Relaxed structures: Mg2CuAl

In Mg2CuAl, one Mg atom in 16 (next to 1 Al, 4 Cu and 8 Mg) was replaced by Ca or Zn. All runs used one cell of 32 atoms, in which the atoms and the lattice relaxed.

Mg2CuAl (P4mm), relaxed in r2SCAN (VASP):
{"group": "P4mm", "cell": {"a": 2.999, "c": 7.651}, "sites": [["Al", "1b", 0.5, 0.5, 0.2766], ["Cu", "1a", 0, 0, 0.4576], ["Mg", "1a", 0, 0, 0.0009], ["Mg", "1b", 0.5, 0.5, 0.6844]]}

Mg2CuAl (P4mm), relaxed in PBEsol (VASP):
{"group": "P4mm", "cell": {"a": 3.001, "c": 7.663}, "sites": [["Al", "1b", 0.5, 0.5, 0.277], ["Cu", "1a", 0, 0, 0.4582], ["Mg", "1a", 0, 0, 0], ["Mg", "1b", 0.5, 0.5, 0.6842]]}

Ca substituting for Mg (next to 1 Al, 4 Cu and 8 Mg) in Mg2CuAl (P4mm), 1 in 16, relaxed in r2SCAN (VASP):
{"group": "I4mm", "cell": {"a": 8.56, "c": 15.397}, "sites": [["Al", "2a", 0, 0, 0.3559], ["Al", "2a", 0, 0, 0.8685], ["Al", "4b", 0, 0.5, 0.3632], ["Al", "8c", 0.2449, 0.2449, 0.3606], ["Ca", "2a", 0, 0, 0.1476], ["Cu", "8d", 0, 0.2478, 0.7779], ["Cu", "8d", 0, 0.2587, 0.2701], ["Mg", "2a", 0, 0, 0.6617], ["Mg", "4b", 0, 0.5, 0.158], ["Mg", "8c", 0.2409, 0.2409, 0.6592], ["Mg", "8d", 0, 0.2443, 0.4978], ["Mg", "8d", 0, 0.259, 0.9959]]}

Ca substituting for Mg (next to 1 Al, 4 Cu and 8 Mg) in Mg2CuAl (P4mm), 1 in 16, relaxed in PBEsol (VASP):
{"group": "I4mm", "cell": {"a": 8.553, "c": 15.423}, "sites": [["Al", "2a", 0, 0, 0.3552], ["Al", "2a", 0, 0, 0.8671], ["Al", "4b", 0, 0.5, 0.3634], ["Al", "8c", 0.2451, 0.2451, 0.3606], ["Ca", "2a", 0, 0, 0.1486], ["Cu", "8d", 0, 0.2486, 0.7771], ["Cu", "8d", 0, 0.2591, 0.2698], ["Mg", "2a", 0, 0, 0.6617], ["Mg", "4b", 0, 0.5, 0.1581], ["Mg", "8c", 0.2418, 0.2418, 0.6591], ["Mg", "8d", 0, 0.2446, 0.4982], ["Mg", "8d", 0, 0.2577, 0.9969]]}

Zn substituting for Mg (next to 1 Al, 4 Cu and 8 Mg) in Mg2CuAl (P4mm), 1 in 16, relaxed in r2SCAN (VASP):
{"group": "I4mm", "cell": {"a": 8.439, "c": 15.239}, "sites": [["Al", "2a", 0, 0, 0.367], ["Al", "2a", 0, 0, 0.8611], ["Al", "4b", 0, 0.5, 0.3597], ["Al", "8c", 0.2483, 0.2483, 0.8618], ["Cu", "8d", 0, 0.2421, 0.2714], ["Cu", "8d", 0, 0.2487, 0.7685], ["Mg", "2a", 0, 0, 0.6558], ["Mg", "4b", 0, 0.5, 0.1582], ["Mg", "8c", 0.2431, 0.2431, 0.1572], ["Mg", "8d", 0, 0.2466, 0.001], ["Mg", "8d", 0, 0.2538, 0.5013], ["Zn", "2a", 0, 0, 0.1573]]}

Zn substituting for Mg (next to 1 Al, 4 Cu and 8 Mg) in Mg2CuAl (P4mm), 1 in 16, relaxed in PBEsol (VASP):
{"group": "I4mm", "cell": {"a": 8.446, "c": 15.245}, "sites": [["Al", "2a", 0, 0, 0.3676], ["Al", "2a", 0, 0, 0.8614], ["Al", "4b", 0, 0.5, 0.3591], ["Al", "8c", 0.2484, 0.2484, 0.8616], ["Cu", "8d", 0, 0.2408, 0.271], ["Cu", "8d", 0, 0.2478, 0.7682], ["Mg", "2a", 0, 0, 0.6555], ["Mg", "4b", 0, 0.5, 0.1584], ["Mg", "8c", 0.2432, 0.2432, 0.1571], ["Mg", "8d", 0, 0.2466, 0.0016], ["Mg", "8d", 0, 0.2539, 0.5017], ["Zn", "2a", 0, 0, 0.1578]]}
